Relaxed structures: Lu2CCl2

A uniaxial stress strained Lu2CCl2 along [1-100]. Positive strain is tensile. The atoms and the rest of the lattice relaxed, so that the only stress is the imposed one.

Lu2CCl2 (R-3m), relaxed in r2SCAN+D3(BJ) (VASP):
{"group": "R-3m", "cell": {"a": 3.586, "c": 27.073}, "sites": [["C", "3a", 0, 0, 0], ["Cl", "6c", 0, 0, 0.222], ["Lu", "6c", 0, 0, 0.3811]]}

Lu2CCl2 (R-3m), relaxed in rev-vdW-DF2 (VASP):
{"group": "R-3m", "cell": {"a": 3.582, "c": 27.156}, "sites": [["C", "3a", 0, 0, 0], ["Cl", "6c", 0, 0, 0.2221], ["Lu", "6c", 0, 0, 0.3809]]}

Lu2CCl2 (R-3m), -2% uniaxial strain along [1-100], relaxed in r2SCAN+D3(BJ) (VASP):
{"group": "C2/m", "cell": {"a": 6.087, "b": 3.603, "c": 9.264, "beta": 102.19}, "sites": [["C", "2a", 0, 0, 0], ["Cl", "4i", 0.2228, 0, 0.6656], ["Lu", "4i", 0.121, 0.5, 0.8567]]}

Lu2CCl2 (R-3m), -2% uniaxial strain along [1-100], relaxed in rev-vdW-DF2 (VASP):
{"group": "C2/m", "cell": {"a": 6.079, "b": 3.597, "c": 9.292, "beta": 102.14}, "sites": [["C", "2a", 0, 0, 0], ["Cl", "4i", 0.2227, 0, 0.6658], ["Lu", "4i", 0.121, 0.5, 0.8573]]}

Lu2CCl2 (R-3m), -1% uniaxial strain along [1-100], relaxed in r2SCAN+D3(BJ) (VASP):
{"group": "C2/m", "cell": {"a": 6.149, "b": 3.595, "c": 9.249, "beta": 102.41}, "sites": [["C", "2a", 0, 0, 0], ["Cl", "4i", 0.2237, 0, 0.6656], ["Lu", "4i", 0.1207, 0.5, 0.8566]]}

Lu2CCl2 (R-3m), -1% uniaxial strain along [1-100], relaxed in rev-vdW-DF2 (VASP):
{"group": "C2/m", "cell": {"a": 6.141, "b": 3.589, "c": 9.285, "beta": 102.54}, "sites": [["C", "2a", 0, 0, 0], ["Cl", "4i", 0.2221, 0, 0.6659], ["Lu", "4i", 0.12, 0.5, 0.8573]]}

Lu2CCl2 (R-3m), +1% uniaxial strain along [1-100], relaxed in r2SCAN+D3(BJ) (VASP):
{"group": "C2/m", "cell": {"a": 6.274, "b": 3.578, "c": 9.254, "beta": 103.36}, "sites": [["C", "2a", 0, 0, 0], ["Cl", "4i", 0.2207, 0, 0.666], ["Lu", "4i", 0.1172, 0.5, 0.8566]]}

Lu2CCl2 (R-3m), +1% uniaxial strain along [1-100], relaxed in rev-vdW-DF2 (VASP):
{"group": "C2/m", "cell": {"a": 6.265, "b": 3.574, "c": 9.274, "beta": 103.18}, "sites": [["C", "2a", 0, 0, 0], ["Cl", "4i", 0.2219, 0, 0.6663], ["Lu", "4i", 0.1181, 0.5, 0.8572]]}

Lu2CCl2 (R-3m), +2% uniaxial strain along [1-100], relaxed in r2SCAN+D3(BJ) (VASP):
{"group": "C2/m", "cell": {"a": 6.336, "b": 3.572, "c": 9.239, "beta": 103.47}, "sites": [["C", "2a", 0, 0, 0], ["Cl", "4i", 0.2219, 0, 0.6662], ["Lu", "4i", 0.1168, 0.5, 0.8565]]}

Lu2CCl2 (R-3m), +2% uniaxial strain along [1-100], relaxed in rev-vdW-DF2 (VASP):
{"group": "C2/m", "cell": {"a": 6.327, "b": 3.567, "c": 9.271, "beta": 103.5}, "sites": [["C", "2a", 0, 0, 0], ["Cl", "4i", 0.2215, 0, 0.6665], ["Lu", "4i", 0.1169, 0.5, 0.8572]]}

Lu2CCl2 (R-3m), +2% uniaxial strain along [1-100], other dimensions held, relaxed in r2SCAN+D3(BJ) (VASP):
{"group": "C2/m", "cell": {"a": 6.336, "b": 3.586, "c": 9.265, "beta": 103.18}, "sites": [["C", "2a", 0, 0, 0], ["Cl", "4i", 0.2241, 0, 0.6676], ["Lu", "4i", 0.1182, 0.5, 0.8571]]}

Lu2CCl2 (R-3m), +2% uniaxial strain along [1-100], other dimensions held, relaxed in rev-vdW-DF2 (VASP):
{"group": "C2/m", "cell": {"a": 6.327, "b": 3.581, "c": 9.29, "beta": 103.12}, "sites": [["C", "2a", 0, 0, 0], ["Cl", "4i", 0.2242, 0, 0.6679], ["Lu", "4i", 0.1184, 0.5, 0.8578]]}
